Tetragonal FeTa2O6 from first principles

The starting structure is Materials Project mp-31755.

VASP relaxed the atoms and the lattice in PBE+U, with PBE PAW potentials (O, Fe_pv, Ta_pv), a 520 eV cutoff, Gaussian smearing of 0.05 eV, U = 5.3 eV on Fe d and 5×5×3 k-points along the computed cell's own vectors. r2SCAN was run once at that geometry, with no U, from the same starting spins. The spins are collinear and spin–orbit coupling is left out, so no moment has an orbital part. An atom's moment is the part within a sphere round it, so the atoms' moments needn't add up to the cell's. In a test, such moments on V to Ni lay typically 0.2 to 0.4 μB from measured ordered moments. In a test, a search of spin orders like the one below ended with antiparallel spins for three in four known antiferromagnets, and with parallel ones for seven in eight ferromagnets.

Computing times, on virtual CPUs of a shared Intel Xeon server
Method | k-points | Work | Runs | Total CPU time
PBE+U (VASP) | 5×5×3 | 1 cell of 18 atoms, relaxed | 3 | 18 min
r2SCAN (VASP) | 5×5×3 | 1 cell of 18 atoms, fixed geometry | 1 | 26 min
A total includes any relaxation, mostly from another method's geometry, and further runs for band edges, spin states, other properties or references, whose cells and meshes can differ.

The PBE+U formation energy is against the pure elements, each relaxed by the same method but with no U on Fe. It includes the fitted corrections of Wang et al. (2021) that the Materials Project uses: −0.687 eV for each O and −2.256 eV for each Fe. In a test on known compounds, such values lay typically 0.05 eV per atom from measured enthalpies, and over 0.18 in one case of ten. It doesn't show whether the crystal is stable against other compounds.

The crystal is tetragonal (P42/mnm). Its 18-atom cell in JSON:
{"lattice_angstrom": [[4.8228, 0.0, 0.0], [0.0, 4.8228, 0.0], [0.0, 0.0, 9.2767]], "species": ["O", "O", "O", "O", "O", "O", "O", "O", "O", "O", "O", "O", "Fe", "Fe", "Ta", "Ta", "Ta", "Ta"], "fractional": [[0.1873, 0.1873, 0.5], [0.3127, 0.6873, 0.0], [0.6873, 0.3127, 0.0], [0.8127, 0.8127, 0.5], [0.207, 0.207, 0.1807], [0.793, 0.793, 0.1807], [0.793, 0.793, 0.8193], [0.707, 0.293, 0.3193], [0.293, 0.707, 0.3193], [0.293, 0.707, 0.6807], [0.707, 0.293, 0.6807], [0.207, 0.207, 0.8193], [0.0, 0.0, 0.0], [0.5, 0.5, 0.5], [0.5, 0.5, 0.1694], [0.0, 0.0, 0.6694], [0.0, 0.0, 0.3306], [0.5, 0.5, 0.8306]]}

Spin moments in μB, in the same order of atoms:
PBE+U: 0.02 0.02 0.02 0.02 0.02 0.02 0.02 0.02 0.02 0.02 0.02 0.02 3.75 3.75 0.02 0.02 0.02 0.02
r2SCAN: 0.03 0.03 0.03 0.03 0.03 0.03 0.03 0.03 0.03 0.03 0.03 0.03 3.68 3.68 0.01 0.01 0.01 0.01

Net spin moment of the 18-atom cell: PBE+U gives 8.00 μB, r2SCAN gives 8.00 μB
Formation energy: PBE+U gives −2.988 eV/atom
Volume: PBE+U gives 11.99 Å³ per atom

In PBE+U the state given has parallel spins, and a gap at the computed k-points. Its spins started with sizes of 5 μB on Fe. The crystal was first relaxed from a start with parallel spins, and one other pattern of signs was then tried at that geometry. The first state is the one given. The other had antiparallel spins that cancel, and lay within 1 meV per atom of Fe of it, above or below. So small a difference leaves the true order open. The relaxation kept the symmetry of the atoms and their starting spins. Any distortions of under 0.02 Å were then averaged out.

The measured lattice constant a is 4.749 Å (Eicher et al., 1986; one of 2 reports), while PBE+U gives 4.823 Å. The measured lattice constant c is 9.192 Å (Eicher et al., 1986; one of 2 reports), while PBE+U gives 9.277 Å.